Relaxed structures: TiGeO4

Films of TiGeO4 with (100) faces were cut to different thicknesses. Each has the bulk's composition, and bare surfaces. Indices refer to the conventional cell of the ordered crystal (Pmn21). The in-plane lattice was held at the bulk's, and all atoms relaxed.

The (100) surface of TiGeO4 (Pmn21), 4.4 Å film, relaxed in PBEsol (VASP):
18
Lattice="9.0436 0 0 0 4.5159 0 0 0 15.9099" pbc="T T F"
O 2.05 3.792 5.558
Ge 1.039 0.135 6.546
O 4.487 1.277 6.468
O 8.752 1.282 6.478
O 6.979 3.048 6.613
Ti 5.768 4.327 6.6
O 6.59 0.711 7.955
O 2.036 0.986 7.955
Ti 3.708 1.861 7.955
Ge 8.12 2.221 7.955
O 0.371 3.555 7.955
O 4.687 3.589 7.955
O 6.979 3.048 9.297
Ti 5.768 4.327 9.31
Ge 1.039 0.135 9.364
O 4.487 1.277 9.442
O 8.752 1.282 9.432
O 2.05 3.792 10.351

The (100) surface of TiGeO4 (Pmn21), 5.8 Å film, relaxed in PBEsol (VASP):
24
Lattice="9.0436 0 0 0 4.5159 0 0 0 17.3649" pbc="T T F"
O 0.005 1.129 5.872
O 4.527 1.128 5.906
O 6.847 3.348 5.906
O 2.206 3.426 5.906
Ge 1.082 0.002 6.761
Ti 3.355 2.26 6.768
Ge 7.972 2.256 6.76
Ti 5.698 4.513 6.769
O 2.199 1.098 7.62
O 6.853 1.161 7.618
O 0.004 3.387 7.64
O 4.525 3.387 7.637
O 4.518 1.129 9.728
O 9.039 1.129 9.725
O 2.191 3.419 9.746
O 6.844 3.356 9.745
Ti 5.689 0.002 10.596
Ti 3.345 2.255 10.596
Ge 7.961 2.26 10.604
Ge 1.072 4.514 10.604
O 2.197 1.09 11.459
O 6.837 1.168 11.459
O 4.517 3.386 11.458
O 9.038 3.387 11.493

The (100) surface of TiGeO4 (Pmn21), 7.3 Å film, relaxed in PBEsol (VASP):
30
Lattice="9.0436 0 0 0 4.5159 0 0 0 18.8198" pbc="T T F"
O 2.297 3.349 6.303
O 8.838 1.208 6.363
O 4.361 1.358 6.497
O 7.024 3.132 6.554
Ge 1.038 0.013 6.718
Ti 5.818 4.502 6.663
Ti 3.314 2.305 7.636
Ge 7.964 2.236 7.932
O 4.778 3.658 7.877
O 1.981 0.936 7.973
O 6.609 0.858 7.999
O 0.253 3.556 8.02
Ti 5.436 0.076 9.41
O 8.847 1.304 9.41
O 4.244 1.411 9.41
O 7.071 3.021 9.41
O 2.566 3.236 9.41
Ge 1.207 4.472 9.41
O 1.981 0.936 10.847
O 6.609 0.858 10.821
O 0.253 3.556 10.8
Ge 7.964 2.236 10.888
O 4.778 3.658 10.943
Ti 3.314 2.305 11.184
Ge 1.038 0.013 12.102
Ti 5.818 4.502 12.156
O 4.361 1.358 12.323
O 7.024 3.132 12.266
O 8.838 1.208 12.457
O 2.297 3.349 12.517

The (100) surface of TiGeO4 (Pmn21), 8.7 Å film, relaxed in PBEsol (VASP):
36
Lattice="9.0436 0 0 0 4.5159 0 0 0 20.2748" pbc="T T F"
O 2.309 3.342 6.326
O 8.935 1.243 6.364
O 4.346 1.317 6.398
O 7.039 3.162 6.491
Ge 1.092 0.019 6.807
Ti 5.764 4.469 6.751
Ti 3.377 2.258 7.555
Ge 7.994 2.22 7.764
O 4.761 3.62 7.948
O 6.63 0.914 7.963
O 2.016 0.926 8.058
O 0.223 3.594 8.065
O 4.28 1.383 9.309
O 7.061 3.114 9.338
O 8.827 1.365 9.351
O 2.46 3.21 9.394
Ge 1.114 0.003 9.562
Ti 5.68 4.484 9.653
Ti 3.364 2.226 10.622
Ge 7.929 2.261 10.712
O 1.982 0.856 10.936
O 6.584 0.952 10.881
O 0.216 3.623 10.923
O 4.764 3.641 10.966
O 8.821 1.336 12.21
O 7.028 3.184 12.217
O 4.282 1.362 12.327
O 2.414 3.172 12.312
Ge 1.05 4.478 12.51
Ti 5.666 0 12.719
Ti 3.279 2.211 13.524
Ge 7.952 2.277 13.468
O 2.004 0.904 13.784
O 6.735 1.084 13.949
O 0.109 3.501 13.91
O 4.698 3.575 13.877
